Relaxed structures: YAl3

In YAl3, every Al atom was replaced by Ga or Tl. Each began in the structure of YAl3, and the atoms and the lattice relaxed within its symmetry.

YAl3 (Pm-3m), relaxed in r2SCAN (VASP):
{"group": "Pm-3m", "cell": {"a": 4.24}, "sites": [["Al", "3c", 0, 0.5, 0.5], ["Y", "1a", 0, 0, 0]]}

YAl3 (Pm-3m), relaxed in vdW-DF3-opt2 (Quantum ESPRESSO):
{"group": "Pm-3m", "cell": {"a": 4.241}, "sites": [["Al", "3c", 0, 0.5, 0.5], ["Y", "1a", 0, 0, 0]]}

YAl3 (Pm-3m), relaxed in SCAN (VASP):
{"group": "Pm-3m", "cell": {"a": 4.237}, "sites": [["Al", "3c", 0, 0.5, 0.5], ["Y", "1a", 0, 0, 0]]}

YAl3 (Pm-3m), relaxed in HSE06 (VASP):
{"group": "Pm-3m", "cell": {"a": 4.242}, "sites": [["Al", "3c", 0, 0.5, 0.5], ["Y", "1a", 0, 0, 0]]}

YAl3 (Pm-3m), relaxed in optB88-vdW (SIESTA):
{"group": "Pm-3m", "cell": {"a": 4.284}, "sites": [["Al", "3c", 0, 0.5, 0.5], ["Y", "1a", 0, 0, 0]]}

YGa3 (Pm-3m), relaxed in r2SCAN (VASP):
{"group": "Pm-3m", "cell": {"a": 4.245}, "sites": [["Ga", "3c", 0, 0.5, 0.5], ["Y", "1a", 0, 0, 0]]}

YGa3 (Pm-3m), relaxed in vdW-DF3-opt2 (Quantum ESPRESSO):
{"group": "Pm-3m", "cell": {"a": 4.242}, "sites": [["Ga", "3c", 0, 0.5, 0.5], ["Y", "1a", 0, 0, 0]]}

YGa3 (Pm-3m), relaxed in optB88-vdW (SIESTA):
{"group": "Pm-3m", "cell": {"a": 4.307}, "sites": [["Ga", "3c", 0, 0.5, 0.5], ["Y", "1a", 0, 0, 0]]}

YTl3 (Pm-3m), relaxed in LDA (Quantum ESPRESSO):
{"group": "Pm-3m", "cell": {"a": 4.615}, "sites": [["Tl", "3c", 0, 0.5, 0.5], ["Y", "1a", 0, 0, 0]]}

YTl3 (Pm-3m), relaxed in vdW-DF3-opt2 (Quantum ESPRESSO):
{"group": "Pm-3m", "cell": {"a": 4.719}, "sites": [["Tl", "3c", 0, 0.5, 0.5], ["Y", "1a", 0, 0, 0]]}

YTl3 (Pm-3m), relaxed in SCAN (VASP):
{"group": "Pm-3m", "cell": {"a": 4.694}, "sites": [["Tl", "3c", 0, 0.5, 0.5], ["Y", "1a", 0, 0, 0]]}

YTl3 (Pm-3m), relaxed in HSE06 (VASP):
{"group": "Pm-3m", "cell": {"a": 4.735}, "sites": [["Tl", "3c", 0, 0.5, 0.5], ["Y", "1a", 0, 0, 0]]}

YTl3 (Pm-3m), relaxed in optB88-vdW (SIESTA):
{"group": "Pm-3m", "cell": {"a": 4.782}, "sites": [["Tl", "3c", 0, 0.5, 0.5], ["Y", "1a", 0, 0, 0]]}

YGa3 (Pm-3m), held on the lattice of YAl3, relaxed in r2SCAN (VASP):
{"group": "Pm-3m", "cell": {"a": 4.24}, "sites": [["Ga", "3c", 0, 0.5, 0.5], ["Y", "1a", 0, 0, 0]]}

YGa3 (Pm-3m), held on the lattice of YAl3, relaxed in PBEsol (VASP):
{"group": "Pm-3m", "cell": {"a": 4.219}, "sites": [["Ga", "3c", 0, 0.5, 0.5], ["Y", "1a", 0, 0, 0]]}

YGa3 (Pm-3m), held on the lattice of YAl3, relaxed in LDA (Quantum ESPRESSO):
{"group": "Pm-3m", "cell": {"a": 4.182}, "sites": [["Ga", "3c", 0, 0.5, 0.5], ["Y", "1a", 0, 0, 0]]}

YGa3 (Pm-3m), held on the lattice of YAl3, relaxed in vdW-DF3-opt2 (Quantum ESPRESSO):
{"group": "Pm-3m", "cell": {"a": 4.241}, "sites": [["Ga", "3c", 0, 0.5, 0.5], ["Y", "1a", 0, 0, 0]]}

YGa3 (Pm-3m), held on the lattice of YAl3, relaxed in SCAN (VASP):
{"group": "Pm-3m", "cell": {"a": 4.237}, "sites": [["Ga", "3c", 0, 0.5, 0.5], ["Y", "1a", 0, 0, 0]]}

YGa3 (Pm-3m), held on the lattice of YAl3, relaxed in optB88-vdW (SIESTA):
{"group": "Pm-3m", "cell": {"a": 4.284}, "sites": [["Ga", "3c", 0, 0.5, 0.5], ["Y", "1a", 0, 0, 0]]}
